Relaxed structures: Sc3Se2S

A uniaxial stress strained Sc3Se2S along [001]. Positive strain is tensile. Indices refer to the conventional cell of the ordered crystal (Immm). On the cubic axes of the simpler crystal in which S and Se aren't told apart, [001] is of the type <110>. The atoms and the rest of the lattice relaxed, so that the only stress is the imposed one.

Sc3Se2S (Immm), relaxed in MS0 (VASP):
{"group": "Immm", "cell": {"a": 3.814, "b": 5.358, "c": 11.609}, "sites": [["S", "2d", 0, 0.5, 0], ["Sc", "2a", 0, 0, 0], ["Sc", "4i", 0, 0, 0.3552], ["Se", "4j", 0, 0.5, 0.3276]]}

Sc3Se2S (Immm), relaxed in HSE06 (our DFT code):
{"group": "Immm", "cell": {"a": 3.793, "b": 5.311, "c": 11.502}, "sites": [["S", "2d", 0, 0.5, 0], ["Sc", "2a", 0, 0, 0], ["Sc", "4i", 0, 0, 0.3566], ["Se", "4j", 0, 0.5, 0.3272]]}

Sc3Se2S (Immm), relaxed in HSE12s (our DFT code):
{"group": "Immm", "cell": {"a": 3.788, "b": 5.31, "c": 11.494}, "sites": [["S", "2d", 0, 0.5, 0], ["Sc", "2a", 0, 0, 0], ["Sc", "4i", 0, 0, 0.3562], ["Se", "4j", 0, 0.5, 0.3273]]}

Sc3Se2S (Immm), relaxed in LDA (SIESTA):
{"group": "Immm", "cell": {"a": 3.724, "b": 5.243, "c": 11.38}, "sites": [["S", "2d", 0, 0.5, 0], ["Sc", "2a", 0, 0, 0], ["Sc", "4i", 0, 0, 0.3552], ["Se", "4j", 0, 0.5, 0.3272]]}

Sc3Se2S (Immm), -1% uniaxial strain along [001], relaxed in r2SCAN (our DFT code):
{"group": "Immm", "cell": {"a": 3.823, "b": 5.345, "c": 11.42}, "sites": [["S", "2d", 0, 0.5, 0], ["Sc", "2a", 0, 0, 0], ["Sc", "4i", 0, 0, 0.354], ["Se", "4j", 0, 0.5, 0.3284]]}

Sc3Se2S (Immm), -1% uniaxial strain along [001], relaxed in PBEsol (our DFT code):
{"group": "Immm", "cell": {"a": 3.766, "b": 5.282, "c": 11.307}, "sites": [["S", "2d", 0, 0.5, 0], ["Sc", "2a", 0, 0, 0], ["Sc", "4i", 0, 0, 0.3531], ["Se", "4j", 0, 0.5, 0.3276]]}

Sc3Se2S (Immm), -1% uniaxial strain along [001], relaxed in MS0 (VASP):
{"group": "Immm", "cell": {"a": 3.833, "b": 5.364, "c": 11.493}, "sites": [["S", "2d", 0, 0.5, 0], ["Sc", "2a", 0, 0, 0], ["Sc", "4i", 0, 0, 0.3544], ["Se", "4j", 0, 0.5, 0.3277]]}

Sc3Se2S (Immm), -1% uniaxial strain along [001], relaxed in HSE06 (our DFT code):
{"group": "Immm", "cell": {"a": 3.812, "b": 5.317, "c": 11.387}, "sites": [["S", "2d", 0, 0.5, 0], ["Sc", "2a", 0, 0, 0], ["Sc", "4i", 0, 0, 0.3559], ["Se", "4j", 0, 0.5, 0.3274]]}

Sc3Se2S (Immm), -1% uniaxial strain along [001], relaxed in LDA (SIESTA):
{"group": "Immm", "cell": {"a": 3.745, "b": 5.247, "c": 11.266}, "sites": [["S", "2d", 0, 0.5, 0], ["Sc", "2a", 0, 0, 0], ["Sc", "4i", 0, 0, 0.3548], ["Se", "4j", 0, 0.5, 0.3273]]}

Sc3Se2S (Immm), +1% uniaxial strain along [001], relaxed in r2SCAN (our DFT code):
{"group": "Immm", "cell": {"a": 3.785, "b": 5.334, "c": 11.65}, "sites": [["S", "2d", 0, 0.5, 0], ["Sc", "2a", 0, 0, 0], ["Sc", "4i", 0, 0, 0.355], ["Se", "4j", 0, 0.5, 0.3283]]}

Sc3Se2S (Immm), +1% uniaxial strain along [001], relaxed in PBEsol (our DFT code):
{"group": "Immm", "cell": {"a": 3.724, "b": 5.274, "c": 11.535}, "sites": [["S", "2d", 0, 0.5, 0], ["Sc", "2a", 0, 0, 0], ["Sc", "4i", 0, 0, 0.354], ["Se", "4j", 0, 0.5, 0.3274]]}

Sc3Se2S (Immm), +1% uniaxial strain along [001], relaxed in MS0 (VASP):
{"group": "Immm", "cell": {"a": 3.795, "b": 5.354, "c": 11.725}, "sites": [["S", "2d", 0, 0.5, 0], ["Sc", "2a", 0, 0, 0], ["Sc", "4i", 0, 0, 0.3554], ["Se", "4j", 0, 0.5, 0.3276]]}

Sc3Se2S (Immm), +1% uniaxial strain along [001], relaxed in HSE06 (our DFT code):
{"group": "Immm", "cell": {"a": 3.775, "b": 5.305, "c": 11.617}, "sites": [["S", "2d", 0, 0.5, 0], ["Sc", "2a", 0, 0, 0], ["Sc", "4i", 0, 0, 0.3571], ["Se", "4j", 0, 0.5, 0.3271]]}

Sc3Se2S (Immm), +1% uniaxial strain along [001], relaxed in LDA (SIESTA):
{"group": "Immm", "cell": {"a": 3.704, "b": 5.238, "c": 11.493}, "sites": [["S", "2d", 0, 0.5, 0], ["Sc", "2a", 0, 0, 0], ["Sc", "4i", 0, 0, 0.3556], ["Se", "4j", 0, 0.5, 0.3272]]}

Sc3Se2S (Immm), +2% uniaxial strain along [001], relaxed in r2SCAN (our DFT code):
{"group": "Immm", "cell": {"a": 3.767, "b": 5.329, "c": 11.766}, "sites": [["S", "2d", 0, 0.5, 0], ["Sc", "2a", 0, 0, 0], ["Sc", "4i", 0, 0, 0.3555], ["Se", "4j", 0, 0.5, 0.3283]]}

Sc3Se2S (Immm), +2% uniaxial strain along [001], relaxed in PBEsol (our DFT code):
{"group": "Immm", "cell": {"a": 3.704, "b": 5.27, "c": 11.649}, "sites": [["S", "2d", 0, 0.5, 0], ["Sc", "2a", 0, 0, 0], ["Sc", "4i", 0, 0, 0.3545], ["Se", "4j", 0, 0.5, 0.3274]]}

Sc3Se2S (Immm), +2% uniaxial strain along [001], relaxed in MS0 (VASP):
{"group": "Immm", "cell": {"a": 3.776, "b": 5.349, "c": 11.841}, "sites": [["S", "2d", 0, 0.5, 0], ["Sc", "2a", 0, 0, 0], ["Sc", "4i", 0, 0, 0.3556], ["Se", "4j", 0, 0.5, 0.3275]]}

Sc3Se2S (Immm), +2% uniaxial strain along [001], relaxed in HSE06 (our DFT code):
{"group": "Immm", "cell": {"a": 3.758, "b": 5.299, "c": 11.732}, "sites": [["S", "2d", 0, 0.5, 0], ["Sc", "2a", 0, 0, 0], ["Sc", "4i", 0, 0, 0.3577], ["Se", "4j", 0, 0.5, 0.3271]]}

Sc3Se2S (Immm), +2% uniaxial strain along [001], relaxed in HSE12s (our DFT code):
{"group": "Immm", "cell": {"a": 3.752, "b": 5.297, "c": 11.725}, "sites": [["S", "2d", 0, 0.5, 0], ["Sc", "2a", 0, 0, 0], ["Sc", "4i", 0, 0, 0.3573], ["Se", "4j", 0, 0.5, 0.3271]]}

Sc3Se2S (Immm), +2% uniaxial strain along [001], relaxed in LDA (SIESTA):
{"group": "Immm", "cell": {"a": 3.685, "b": 5.234, "c": 11.607}, "sites": [["S", "2d", 0, 0.5, 0], ["Sc", "2a", 0, 0, 0], ["Sc", "4i", 0, 0, 0.356], ["Se", "4j", 0, 0.5, 0.3271]]}

Sc3Se2S (Immm), +2% uniaxial strain along [001], other dimensions held, relaxed in r2SCAN (our DFT code):
{"group": "Immm", "cell": {"a": 3.803, "b": 5.34, "c": 11.766}, "sites": [["S", "2d", 0, 0.5, 0], ["Sc", "2a", 0, 0, 0], ["Sc", "4i", 0, 0, 0.3561], ["Se", "4j", 0, 0.5, 0.3285]]}

Sc3Se2S (Immm), +2% uniaxial strain along [001], other dimensions held, relaxed in PBEsol (our DFT code):
{"group": "Immm", "cell": {"a": 3.745, "b": 5.278, "c": 11.649}, "sites": [["S", "2d", 0, 0.5, 0], ["Sc", "2a", 0, 0, 0], ["Sc", "4i", 0, 0, 0.3552], ["Se", "4j", 0, 0.5, 0.3275]]}

Sc3Se2S (Immm), +2% uniaxial strain along [001], other dimensions held, relaxed in MS0 (VASP):
{"group": "Immm", "cell": {"a": 3.814, "b": 5.359, "c": 11.841}, "sites": [["S", "2d", 0, 0.5, 0], ["Sc", "2a", 0, 0, 0], ["Sc", "4i", 0, 0, 0.3565], ["Se", "4j", 0, 0.5, 0.3277]]}

Sc3Se2S (Immm), +2% uniaxial strain along [001], other dimensions held, relaxed in HSE06 (our DFT code):
{"group": "Immm", "cell": {"a": 3.793, "b": 5.311, "c": 11.732}, "sites": [["S", "2d", 0, 0.5, 0], ["Sc", "2a", 0, 0, 0], ["Sc", "4i", 0, 0, 0.3583], ["Se", "4j", 0, 0.5, 0.3273]]}

Sc3Se2S (Immm), +2% uniaxial strain along [001], other dimensions held, relaxed in LDA (SIESTA):
{"group": "Immm", "cell": {"a": 3.724, "b": 5.242, "c": 11.607}, "sites": [["S", "2d", 0, 0.5, 0], ["Sc", "2a", 0, 0, 0], ["Sc", "4i", 0, 0, 0.3566], ["Se", "4j", 0, 0.5, 0.3273]]}
